Crystal record: HfNb2O6 (I4/mmm)

This crystal was derived from HfZr2O6 (I4/mmm; itself made from ZrO2 by substitution) by replacing Zr by Sn, then replacing Sn by Nb.

How was it computed?
VASP relaxed the cell in PBEsol, with PBE PAW potentials (O, Nb_sv, Hf_pv), a 520 eV cutoff, Gaussian smearing of 0.1 eV. A copy was also relaxed with the machine-learned potential MACE-MPA-0.

Computing times, on virtual CPUs of a shared server
Method | k-points | One run
PBEsol (VASP) | 8×8×8 | 2.7 min on 1 CPU
MACE-MPA-0 | n/a | under 1 s on 1 CPU
One run is the wall time to compute the 9-atom cell from scratch, at fixed geometry with those k-points, plus any analysis of its bands, orbitals and charges, which differs between methods.

The density of states is a broadened average over interpolated bands, and can be 20% or more from the value at the Fermi level itself.

What does the calculation predict?
Formation energy (eV/atom): PBEsol gives −2.833, MACE-MPA-0 gives −2.838
Volume per atom (Å³): PBEsol gives 10.24, MACE-MPA-0 gives 10.76
Density of states at E_F (states/eV per atom): PBEsol gives 0.94

It has no band gap in PBEsol, and the states at the Fermi level are mainly Nb d.

What is known of its stability?
At 0 K, MACE-MPA-0 finds it unstable, with imaginary vibration in a supercell of 36 atoms (down to 148i cm⁻¹).

Where are the atoms?
The crystal is tetragonal (I4/mmm). Its primitive cell in extended XYZ format, in Å:
9
Lattice="0 -3.5251 0 -3.5251 0 0 1.7625 -1.7625 -7.4162" pbc="T T T"
O -1.763 -3.525 -3.708
O -1.763 -3.525 -6.161
O 0 -1.763 -6.161
O -1.763 -3.525 -1.256
O 0 -1.763 -1.256
O 0 -1.763 -3.708
Nb 0 -3.525 -2.48
Nb -1.763 -1.763 -4.937
Hf -1.763 -1.763 0